Relaxed structures: TiRuNi2

In TiRuNi2, every Ni atom was replaced by Cu, Rh or Au. Each began in the structure of TiRuNi2, and the atoms and the lattice relaxed within its symmetry.

TiRuNi2 (P4/mmm), relaxed in PBEsol (our DFT code):
{"group": "P4/mmm", "cell": {"a": 3.607, "c": 3.728}, "sites": [["Ni", "2e", 0, 0.5, 0.5], ["Ru", "1c", 0.5, 0.5, 0], ["Ti", "1a", 0, 0, 0]]}

TiRuNi2 (P4/mmm), relaxed in LDA (Quantum ESPRESSO):
{"group": "P4/mmm", "cell": {"a": 3.574, "c": 3.692}, "sites": [["Ni", "2e", 0, 0.5, 0.5], ["Ru", "1c", 0.5, 0.5, 0], ["Ti", "1a", 0, 0, 0]]}

TiRuNi2 (P4/mmm), relaxed in LAK (VASP):
{"group": "P4/mmm", "cell": {"a": 3.667, "c": 3.83}, "sites": [["Ni", "2e", 0, 0.5, 0.5], ["Ru", "1c", 0.5, 0.5, 0], ["Ti", "1a", 0, 0, 0]]}

TiRuNi2 (P4/mmm), relaxed in OFR2 (VASP):
{"group": "P4/mmm", "cell": {"a": 3.613, "c": 3.737}, "sites": [["Ni", "2e", 0, 0.5, 0.5], ["Ru", "1c", 0.5, 0.5, 0], ["Ti", "1a", 0, 0, 0]]}

TiRuNi2 (P4/mmm), relaxed in HSE06 (our DFT code):
{"group": "P4/mmm", "cell": {"a": 3.606, "c": 3.751}, "sites": [["Ni", "2e", 0, 0.5, 0.5], ["Ru", "1c", 0.5, 0.5, 0], ["Ti", "1a", 0, 0, 0]]}

TiRuCu2 (P4/mmm), relaxed in PBEsol (our DFT code):
{"group": "P4/mmm", "cell": {"a": 3.534, "c": 4.068}, "sites": [["Cu", "2e", 0, 0.5, 0.5], ["Ru", "1c", 0.5, 0.5, 0], ["Ti", "1a", 0, 0, 0]]}

TiRuCu2 (P4/mmm), relaxed in LDA (Quantum ESPRESSO):
{"group": "P4/mmm", "cell": {"a": 3.497, "c": 4.026}, "sites": [["Cu", "2e", 0, 0.5, 0.5], ["Ru", "1c", 0.5, 0.5, 0], ["Ti", "1a", 0, 0, 0]]}

TiRuCu2 (P4/mmm), relaxed in LAK (VASP):
{"group": "P4/mmm", "cell": {"a": 3.593, "c": 4.189}, "sites": [["Cu", "2e", 0, 0.5, 0.5], ["Ru", "1c", 0.5, 0.5, 0], ["Ti", "1a", 0, 0, 0]]}

TiRuCu2 (P4/mmm), relaxed in OFR2 (VASP):
{"group": "P4/mmm", "cell": {"a": 3.542, "c": 4.073}, "sites": [["Cu", "2e", 0, 0.5, 0.5], ["Ru", "1c", 0.5, 0.5, 0], ["Ti", "1a", 0, 0, 0]]}

TiRuCu2 (P4/mmm), relaxed in HSE06 (our DFT code):
{"group": "P4/mmm", "cell": {"a": 3.522, "c": 4.184}, "sites": [["Cu", "2e", 0, 0.5, 0.5], ["Ru", "1c", 0.5, 0.5, 0], ["Ti", "1a", 0, 0, 0]]}

TiRuRh2 (P4/mmm), relaxed in PBEsol (our DFT code):
{"group": "P4/mmm", "cell": {"a": 3.809, "c": 3.787}, "sites": [["Rh", "2e", 0, 0.5, 0.5], ["Ru", "1c", 0.5, 0.5, 0], ["Ti", "1a", 0, 0, 0]]}

TiRuRh2 (P4/mmm), relaxed in LDA (Quantum ESPRESSO):
{"group": "P4/mmm", "cell": {"a": 3.782, "c": 3.761}, "sites": [["Rh", "2e", 0, 0.5, 0.5], ["Ru", "1c", 0.5, 0.5, 0], ["Ti", "1a", 0, 0, 0]]}

TiRuRh2 (P4/mmm), relaxed in LAK (VASP):
{"group": "P4/mmm", "cell": {"a": 3.881, "c": 3.88}, "sites": [["Rh", "2e", 0, 0.5, 0.5], ["Ru", "1c", 0.5, 0.5, 0], ["Ti", "1a", 0, 0, 0]]}

TiRuRh2 (P4/mmm), relaxed in OFR2 (VASP):
{"group": "P4/mmm", "cell": {"a": 3.816, "c": 3.798}, "sites": [["Rh", "2e", 0, 0.5, 0.5], ["Ru", "1c", 0.5, 0.5, 0], ["Ti", "1a", 0, 0, 0]]}

TiRuRh2 (P4/mmm), relaxed in HSE06 (our DFT code):
{"group": "P4/mmm", "cell": {"a": 3.788, "c": 3.833}, "sites": [["Rh", "2e", 0, 0.5, 0.5], ["Ru", "1c", 0.5, 0.5, 0], ["Ti", "1a", 0, 0, 0]]}

TiRuAu2 (P4/mmm), unstable to distortion according to a learned potential, relaxed in r2SCAN (our DFT code):
{"group": "P4/mmm", "cell": {"a": 3.838, "c": 4.251}, "sites": [["Au", "2e", 0, 0.5, 0.5], ["Ru", "1c", 0.5, 0.5, 0], ["Ti", "1a", 0, 0, 0]]}

TiRuAu2 (P4/mmm), unstable to distortion according to a learned potential, relaxed in PBEsol (our DFT code):
{"group": "P4/mmm", "cell": {"a": 3.821, "c": 4.204}, "sites": [["Au", "2e", 0, 0.5, 0.5], ["Ru", "1c", 0.5, 0.5, 0], ["Ti", "1a", 0, 0, 0]]}

TiRuAu2 (P4/mmm), unstable to distortion according to a learned potential, relaxed in LDA (Quantum ESPRESSO):
{"group": "P4/mmm", "cell": {"a": 3.792, "c": 4.166}, "sites": [["Au", "2e", 0, 0.5, 0.5], ["Ru", "1c", 0.5, 0.5, 0], ["Ti", "1a", 0, 0, 0]]}

TiRuAu2 (P4/mmm), unstable to distortion according to a learned potential, relaxed in LAK (VASP):
{"group": "P4/mmm", "cell": {"a": 3.907, "c": 4.298}, "sites": [["Au", "2e", 0, 0.5, 0.5], ["Ru", "1c", 0.5, 0.5, 0], ["Ti", "1a", 0, 0, 0]]}

TiRuAu2 (P4/mmm), unstable to distortion according to a learned potential, relaxed in OFR2 (VASP):
{"group": "P4/mmm", "cell": {"a": 3.826, "c": 4.216}, "sites": [["Au", "2e", 0, 0.5, 0.5], ["Ru", "1c", 0.5, 0.5, 0], ["Ti", "1a", 0, 0, 0]]}

TiRuAu2 (P4/mmm), unstable to distortion according to a learned potential, relaxed in HSE06 (our DFT code):
{"group": "P4/mmm", "cell": {"a": 3.817, "c": 4.259}, "sites": [["Au", "2e", 0, 0.5, 0.5], ["Ru", "1c", 0.5, 0.5, 0], ["Ti", "1a", 0, 0, 0]]}

TiRuRh2 (P4/mmm), held on the lattice of TiRuNi2, relaxed in r2SCAN (our DFT code):
{"group": "P4/mmm", "cell": {"a": 3.616, "c": 3.76}, "sites": [["Rh", "2e", 0, 0.5, 0.5], ["Ru", "1c", 0.5, 0.5, 0], ["Ti", "1a", 0, 0, 0]]}

TiRuRh2 (P4/mmm), held on the lattice of TiRuNi2, relaxed in PBEsol (our DFT code):
{"group": "P4/mmm", "cell": {"a": 3.607, "c": 3.728}, "sites": [["Rh", "2e", 0, 0.5, 0.5], ["Ru", "1c", 0.5, 0.5, 0], ["Ti", "1a", 0, 0, 0]]}

TiRuRh2 (P4/mmm), held on the lattice of TiRuNi2, relaxed in LDA (Quantum ESPRESSO):
{"group": "P4/mmm", "cell": {"a": 3.574, "c": 3.692}, "sites": [["Rh", "2e", 0, 0.5, 0.5], ["Ru", "1c", 0.5, 0.5, 0], ["Ti", "1a", 0, 0, 0]]}

TiRuRh2 (P4/mmm), held on the lattice of TiRuNi2, relaxed in LAK (VASP):
{"group": "P4/mmm", "cell": {"a": 3.667, "c": 3.83}, "sites": [["Rh", "2e", 0, 0.5, 0.5], ["Ru", "1c", 0.5, 0.5, 0], ["Ti", "1a", 0, 0, 0]]}

TiRuRh2 (P4/mmm), held on the lattice of TiRuNi2, relaxed in OFR2 (VASP):
{"group": "P4/mmm", "cell": {"a": 3.613, "c": 3.737}, "sites": [["Rh", "2e", 0, 0.5, 0.5], ["Ru", "1c", 0.5, 0.5, 0], ["Ti", "1a", 0, 0, 0]]}

TiRuRh2 (P4/mmm), held on the lattice of TiRuNi2, relaxed in HSE06 (our DFT code):
{"group": "P4/mmm", "cell": {"a": 3.606, "c": 3.751}, "sites": [["Rh", "2e", 0, 0.5, 0.5], ["Ru", "1c", 0.5, 0.5, 0], ["Ti", "1a", 0, 0, 0]]}
